Computed properties of PbHg2Zn3Se6 (Pmm2)

PbHg2Zn3Se6 was derived from CdHg2Zn3Se6 (Pmm2; itself made from ZnSe by substitution) by replacing Cd by Pb.

We optimised the atoms and lattice with plane-wave HSE06 in VASP, keeping the symmetry. For comparison we relaxed it with r2SCAN (VASP) and the machine-learned potential PET-MAD-S 1.6.

Computing times, on virtual CPUs of a shared Intel Xeon server
Method | k-points | One run
HSE06 (VASP) | 3×3×1 | not given
r2SCAN (VASP) | 6×6×1 | not given
GLLB-SC (GPAW) | 6×6×1 | 2.4 min on 2 CPUs
SCAN+rVV10 (VASP) | 6×6×1 | not given
Hartree-Fock (VASP) | 3×3×1 | not given
PET-MAD-S 1.6 | n/a | under 1 s on 1 CPU
One run is the wall time to compute the 12-atom cell from scratch, at fixed geometry with those k-points, plus any analysis of its bands, orbitals and charges, which differs between methods. Semilocal runs correct the energies, forces and stresses of HSE06 (VASP) for a coarse k-mesh, and a single run's time leaves them out.

A machine-learned potential finds that this structure, once disturbed, distorts and gains at least 25 meV per atom. Spin-orbit coupling is left out of the properties listed below, though the crystal holds Hg and Pb. Optical values are for the mean permittivity over polarisations, from direct transitions, broadened by 0.1 eV or more, and lack excitons, local fields and phonons. They have a k-mesh of their own (10×10×2), which can leave them a few per cent off. For HSE06 they come from its own bands, often on a coarser mesh. The onset of absorption is not the band gap. In tests on known crystals, it was typically 23% too low in PBEsol and 8% too low in r2SCAN, but 9% too high with the hybrid HSE06. The HSE06 k-mesh is coarse, which can put its gap about 0.1 eV off.

Band gap (eV): HSE06 gives 1.26, r2SCAN gives 0.86
Formation energy (eV/atom): HSE06 gives −0.564, r2SCAN gives −0.536, PET-MAD-S 1.6 gives −0.556
Volume per atom (Å³): HSE06 gives 27.55, r2SCAN gives 27.31, PET-MAD-S 1.6 gives 27.35
Onset of strong absorption (10 per μm), in eV: HSE06 gives 2.32, r2SCAN gives 1.98

In HSE06 the gap is indirect. Hartree-Fock typically makes a semiconductor's gap 5.9 eV too wide. Hartree-Fock in the program VASP disagrees on the band gap, giving 6.44 eV. WC in the program Quantum ESPRESSO disagrees on the band gap, giving 0.36 eV.

At 0 K, PET-MAD-S 1.6 finds a vibration that is very soft or unstable.

The crystal is orthorhombic (Pmm2). Its primitive cell in POSCAR format:
PbHg2Zn3Se6
1.0
4.2061 0 0
0 4.2133 0
0 0 18.655
Zn Se Pb Hg
3 6 1 2
Direct
0 0 0.0045
0.5 0.5 0.1494
0 0 0.6867
0.5 0 0.0772
0 0.5 0.2212
0.5 0 0.3962
0 0.5 0.6148
0.5 0 0.7584
0 0.5 0.9332
0.5 0.5 0.5046
0 0 0.3085
0.5 0.5 0.8454